Relaxed structures: MnFe5

In MnFe5, every Fe atom was replaced by Ru or Pd. Each began in the structure of MnFe5, and the atoms and the lattice relaxed within its symmetry.

MnPd5 (Amm2), spin-polarized, relaxed in PBEsol (VASP):
{"group": "Amm2", "cell": {"a": 4.471, "b": 2.793, "c": 13.904}, "sites": [["Mn", "2a", 0, 0, 0.0037], ["Pd", "2a", 0, 0, 0.3423], ["Pd", "2a", 0, 0, 0.6671], ["Pd", "2b", 0.5, 0, 0.2202], ["Pd", "2b", 0.5, 0, 0.5527], ["Pd", "2b", 0.5, 0, 0.887]]}

MnRu5 (Amm2), held on the lattice of MnFe5, relaxed in PBEsol (VASP):
{"group": "Amm2", "cell": {"a": 3.853, "b": 2.434, "c": 12.655}, "sites": [["Mn", "2a", 0, 0, 0.0009], ["Ru", "2a", 0, 0, 0.3381], ["Ru", "2a", 0, 0, 0.6638], ["Ru", "2b", 0.5, 0, 0.2234], ["Ru", "2b", 0.5, 0, 0.5541], ["Ru", "2b", 0.5, 0, 0.8927]]}
